Relaxed structures: CaNi5Al7

One point defect at a time was put into CaNi5Al7: Ca-on-Al antisite (next to 6 Al and 4 Ni); Ca-on-Al antisite (next to 5 Al, 2 Ca and 5 Ni); Ni vacancy (next to 6 Al and 4 Ni). The perfect cell has 26 atoms. Its lattice was held, and the atoms relaxed.

CaNi5Al7 (Imm2), relaxed in r2SCAN:
{"group": "Imm2", "cell": {"a": 4.966, "b": 8.592, "c": 8.43}, "sites": [["Al", "2a", 0, 0, 0.3488], ["Al", "2a", 0, 0, 0.6641], ["Al", "2b", 0, 0.5, 0.7312], ["Al", "4d", 0, 0.291, 0.4922], ["Al", "4d", 0, 0.3452, 0.0195], ["Ca", "2a", 0, 0, 0.9992], ["Ni", "2b", 0, 0.5, 0.2721], ["Ni", "8e", 0.2473, 0.2585, 0.7521]]}

CaNi5Al7 (Imm2), relaxed in PBEsol:
{"group": "Imm2", "cell": {"a": 4.965, "b": 8.57, "c": 8.407}, "sites": [["Al", "2a", 0, 0, 0.3487], ["Al", "2a", 0, 0, 0.666], ["Al", "2b", 0, 0.5, 0.7313], ["Al", "4d", 0, 0.2937, 0.4916], ["Al", "4d", 0, 0.3439, 0.0192], ["Ca", "2a", 0, 0, 0], ["Ni", "2b", 0, 0.5, 0.2711], ["Ni", "8e", 0.2472, 0.2585, 0.7521]]}

A neutral Ca-on-Al antisite (next to 6 Al and 4 Ni) in CaNi5Al7 (Imm2), 26-atom cell, relaxed in r2SCAN:
26
Lattice="-2.4828 4.2961 4.2148 2.4828 -4.2961 4.2148 7.4484 4.2961 4.2148" pbc="T T T"
Al 0.015 2.29 4.112
Al 4.972 2.537 4.151
Al 2.43 -1.323 4.432
Al 2.536 1.323 4.432
Al 4.97 0.061 5.601
Ca 0 4.296 6.032
Al 4.966 4.296 6.134
Ni 3.747 -2.084 6.326
Ni 1.219 2.084 6.326
Ni 3.739 2.236 6.334
Ni 6.188 2.206 6.336
Ni 3.744 6.386 6.336
Ni 6.192 6.356 6.334
Ni 6.212 -2.092 6.351
Ni 8.685 2.092 6.351
Ni 7.448 0 6.526
Ni 2.483 0 6.658
Al 7.33 4.217 7.181
Al 2.601 4.376 7.181
Al 2.468 2.006 8.327
Ca 0.006 0.01 8.396
Ca 4.96 -0.01 8.396
Al 7.442 1.759 8.366
Al 4.991 2.974 8.583
Al 4.94 5.618 8.583
Al 7.444 4.235 9.816

A neutral Ca-on-Al antisite (next to 6 Al and 4 Ni) in CaNi5Al7 (Imm2), 26-atom cell, relaxed in PBEsol:
26
Lattice="-2.4823 4.285 4.2034 2.4823 -4.285 4.2034 7.4469 4.285 4.2034" pbc="T T T"
Al 0.013 2.312 4.103
Al 4.972 2.554 4.135
Al 2.431 -1.327 4.41
Al 2.533 1.327 4.41
Al 4.968 0.058 5.6
Ca 0 4.285 6.027
Al 4.965 4.285 6.124
Ni 3.742 -2.085 6.307
Ni 6.208 -2.091 6.334
Ni 1.222 2.085 6.307
Ni 8.685 2.091 6.334
Ni 3.74 2.229 6.316
Ni 6.187 2.202 6.32
Ni 6.19 6.341 6.316
Ni 3.743 6.368 6.32
Ni 7.447 0 6.496
Ni 2.482 0 6.634
Al 7.344 4.213 7.157
Al 2.585 4.357 7.157
Al 7.44 1.731 8.338
Al 2.47 1.973 8.306
Ca 0.008 0.012 8.38
Ca 4.957 -0.012 8.38
Al 4.991 2.955 8.558
Al 4.938 5.615 8.558
Al 7.443 4.227 9.804

A neutral Ca-on-Al antisite (next to 5 Al, 2 Ca and 5 Ni) in CaNi5Al7 (Imm2), 26-atom cell, relaxed in r2SCAN:
26
Lattice="-2.4828 4.2961 4.2148 2.4828 -4.2961 4.2148 7.4484 4.2961 4.2148" pbc="T T T"
Ni 1.237 -2.104 2.203
Ni 3.724 2.098 2.151
Ca -0.027 2.617 4.085
Al 4.97 2.525 4.168
Ca 2.549 4.316 4.247
Al 2.498 -1.322 4.339
Al 2.613 1.334 4.354
Al 4.954 -0.02 5.624
Ni 3.762 -2.23 6.196
Al 4.965 4.294 6.196
Al 0.009 4.332 6.288
Ni 2.475 0.075 6.352
Ni 1.253 2.222 6.415
Ni 3.745 2.233 6.351
Ni 6.173 2.21 6.368
Ni 3.742 6.372 6.364
Ni 7.451 -0.005 6.533
Al 7.438 4.235 7.136
Al 2.502 4.29 7.191
Ca 9.855 0.038 8.428
Al 2.529 1.735 8.367
Al 7.404 1.789 8.368
Al 4.956 2.951 8.61
Al 4.823 5.571 8.644
Al 7.46 4.255 9.809
Ni 8.668 2.038 10.382

A neutral Ca-on-Al antisite (next to 5 Al, 2 Ca and 5 Ni) in CaNi5Al7 (Imm2), 26-atom cell, relaxed in PBEsol:
26
Lattice="-2.4823 4.285 4.2034 2.4823 -4.285 4.2034 7.4469 4.285 4.2034" pbc="T T T"
Ni 3.724 2.092 2.144
Ni 1.236 -2.097 2.198
Ca -0.027 2.608 4.081
Al 4.968 2.54 4.152
Ca 2.545 4.303 4.24
Al 2.498 -1.331 4.323
Al 2.6 1.344 4.34
Al 4.956 -0.017 5.623
Ni 3.762 -2.22 6.185
Al 4.964 4.284 6.178
Ni 2.477 0.067 6.332
Ni 3.745 2.226 6.333
Ni 6.173 2.207 6.349
Al 0.009 4.317 6.263
Ni 3.741 6.357 6.346
Ni 1.253 2.214 6.398
Ni 7.449 -0.004 6.506
Al 7.437 4.233 7.118
Al 2.5 4.279 7.169
Al 2.528 1.707 8.341
Al 7.402 1.762 8.342
Ca 9.856 0.036 8.411
Al 4.954 2.933 8.582
Al 4.832 5.572 8.614
Al 7.457 4.254 9.797
Ni 8.665 2.041 10.36

A neutral Ni vacancy (next to 6 Al and 4 Ni) in CaNi5Al7 (Imm2), 26-atom cell, relaxed in r2SCAN:
25
Lattice="-2.4828 4.2961 4.2148 2.4828 -4.2961 4.2148 7.4484 4.2961 4.2148" pbc="T T T"
Ni 1.256 -2.092 2.132
Ni 1.246 2.093 2.129
Ni 3.71 2.092 2.132
Al 0.009 2.39 4.19
Al 4.962 2.519 4.159
Al 2.463 -1.32 4.373
Al 2.502 1.32 4.373
Al 5.051 0.028 5.576
Al 0 4.296 6.167
Al 4.966 4.296 6.164
Ni 1.237 2.203 6.344
Ni 3.73 2.221 6.341
Ni 6.195 2.216 6.341
Ni 3.736 6.376 6.341
Ni 6.201 6.371 6.341
Ni 7.448 0 6.509
Al 2.476 4.316 7.147
Al 7.456 4.276 7.147
Ca 0.03 0.007 8.416
Ca 4.936 -0.007 8.416
Al 7.452 1.777 8.374
Al 2.474 1.906 8.405
Al 4.977 2.962 8.575
Al 4.954 5.631 8.575
Al 7.363 4.268 9.791

A neutral Ni vacancy (next to 6 Al and 4 Ni) in CaNi5Al7 (Imm2), 26-atom cell, relaxed in PBEsol:
25
Lattice="-2.4823 4.285 4.2034 2.4823 -4.285 4.2034 7.4469 4.285 4.2034" pbc="T T T"
Ni 1.256 -2.086 2.125
Ni 1.251 2.091 2.12
Ni 3.709 2.086 2.125
Al 0.009 -0.012 2.923
Al 4.96 2.528 4.144
Al 0.008 2.438 4.16
Ca 2.466 4.277 4.201
Al 2.47 -1.324 4.365
Al 2.495 1.324 4.365
Al 5.029 0.016 5.58
Al 0 4.285 6.144
Al 4.965 4.285 6.151
Ni 1.231 2.194 6.323
Ni 3.732 2.213 6.323
Ni 6.194 2.21 6.325
Ni 3.736 6.36 6.325
Ni 6.198 6.357 6.323
Ni 7.447 0 6.481
Al 2.473 4.297 7.127
Al 7.451 1.757 8.347
Ca 0.016 0.008 8.404
Al 2.474 1.847 8.363
Al 4.972 2.942 8.552
Al 4.957 5.628 8.552
Al 7.382 4.269 9.783
